WMo2TaTe8 (Pm)

This crystal was built from WMo2VTe8 (Pm; itself made from MoTe2 by substitution) by replacing V by Ta.

How was it computed?
The geometry is from PBE+D3(BJ) (GPAW, 500 eV cutoff) under symmetry constraints. Single-point runs followed with rSCAN (VASP).

Computing times, on virtual CPUs of a shared server
Method | k-points | One run
PBE+D3(BJ) (GPAW) | 5×9×2 | 2.2 min on 8 CPUs
rSCAN (VASP) | 5×9×2 | not given
One run is the wall time to compute the 12-atom cell from scratch, at fixed geometry with those k-points, plus any analysis of its bands, orbitals and charges, which differs between methods.

The density of states is a broadened average over interpolated bands, and can be 20% or more from the value at the Fermi level itself.

What does the calculation predict?
Method | Formation energy (eV/atom) | Volume per atom (Å³) | Density of states within 0.4 eV of E_F (states/eV per atom)
PBE+D3(BJ) | −0.249 | 24.30 | 0.34
rSCAN | n/a | n/a | 0.30

It has no band gap in PBE+D3(BJ), and the states at the Fermi level are mainly Te p and Mo d. Local-orbital rev-vdW-DF2 in the program CP2K disagrees on the volume per atom, giving 26.37 Å³.

Where are the atoms?
The crystal is monoclinic (Pm). Its primitive cell in fractional coordinates:
a, b, c = 6.381, 3.486, 13.148 Å; α, β, γ = 90°, 85.72°, 90°
Ta 0.1821 0 0.0067
Mo 0.6794 0 0.491
Mo 0.3149 0.5 0.508
Te 0.4549 0.5 0.8895
Te 0.5602 0 0.1091
Te 0.9394 0 0.8413
Te 0.0572 0.5 0.1615
Te 0.4014 0 0.6558
Te 0.5931 0.5 0.3433
Te 0.9085 0.5 0.6055
Te 0.0858 0 0.3942
W 0.8232 0.5 0.9942